Magnetic moments of Ni3Fe2VO8 (R-3m)

The starting structure is that of V2AlO4 (R-3m), with the V on one of its sites replaced by Ni, and Al replaced by Fe.

Method
VASP relaxed the atoms and the lattice in PBE+U, with PBE PAW potentials (O, V_pv, Fe_pv, Ni_pv), a 520 eV cutoff, Gaussian smearing of 0.05 eV, U = 3.25 eV on V d, U = 5.3 eV on Fe d, U = 6.2 eV on Ni d and 5×5×5 k-points along the computed cell's own vectors. r2SCAN was run once at that geometry, with no U, from the same starting spins. The spins are collinear and spin–orbit coupling is left out, so no moment has an orbital part. An atom's moment is the part within a sphere round it, so the atoms' moments needn't add up to the cell's. In a test, such moments on V to Ni lay typically 0.2 to 0.4 μB from measured ordered moments. In a test, a search of spin orders like the one below ended with antiparallel spins for three in four known antiferromagnets, and with parallel ones for seven in eight ferromagnets.

Computing times, on virtual CPUs of a shared Intel Xeon server
Method | k-points | Work | Runs | Total CPU time
PBE+U (VASP) | 5×5×5 | 1 cell of 14 atoms, relaxed | 12 | 2.6 h
r2SCAN (VASP) | 5×5×5 | 1 cell of 14 atoms, fixed geometry | 1 | 31 min
A total includes any relaxation, mostly from another method's geometry, and further runs for band edges, spin states, other properties or references, whose cells and meshes can differ.

The PBE+U formation energy is against the pure elements, each relaxed by the same method but with no U on V, Fe or Ni. It includes the fitted corrections of Wang et al. (2021) that the Materials Project uses: −0.687 eV for each O, −1.700 eV for each V, −2.256 eV for each Fe and −2.541 eV for each Ni. In a test on known compounds, such values lay typically 0.05 eV per atom from measured enthalpies, and over 0.18 in one case of ten. It doesn't show whether the crystal is stable against other compounds.

Structure
The crystal is trigonal (R-3m). Its 14-atom cell in extended XYZ format, in Å:
14
Lattice="2.9744 1.7173 4.8607 -2.9744 1.7173 4.8607 0 -3.4345 4.8607" pbc="T T T"
O -1.586 -0.915 8.569
O 0 -1.831 6.013
O -1.586 0.915 6.013
O 0 0 3.521
O 0 1.831 8.569
O 1.586 0.915 6.013
O 1.586 -0.915 8.569
O 0 0 11.061
V 0 0 0
Fe 0 0 9.197
Fe 0 0 5.386
Ni -1.487 0.859 2.43
Ni 1.487 0.859 2.43
Ni 0 -1.717 2.43

Spin moments in μB, in the same order of atoms:
PBE+U: 0.06 0.06 0.06 0.09 0.06 0.06 0.06 0.09 −0.95 4.19 4.19 −1.73 −1.73 −1.73
r2SCAN: 0.05 0.05 0.05 0.08 0.05 0.05 0.05 0.08 −0.91 3.92 3.92 −1.54 −1.54 −1.54

Results
Net spin moment of the 14-atom cell: PBE+U gives 3.00 μB, r2SCAN gives 3.00 μB
Formation energy: PBE+U gives −1.687 eV/atom
Volume: PBE+U gives 10.64 Å³ per atom

In PBE+U the state given has antiparallel spins that don't cancel, and a gap at the computed k-points. Its spins started with sizes of 3 μB on V, 5 μB on Fe and 1 μB on Ni. The crystal was first relaxed from a start with parallel spins, and two other patterns of signs were then tried at that geometry. The lower lay 97 meV per atom of Fe, Ni or V below the first state, so it was relaxed in its turn and is the one given. The first had parallel spins, with a net moment of 17.00 μB for this cell. An order that wasn't tried may lie lower. The relaxation kept the symmetry of the atoms and their starting spins. Any distortions of under 0.02 Å were then averaged out.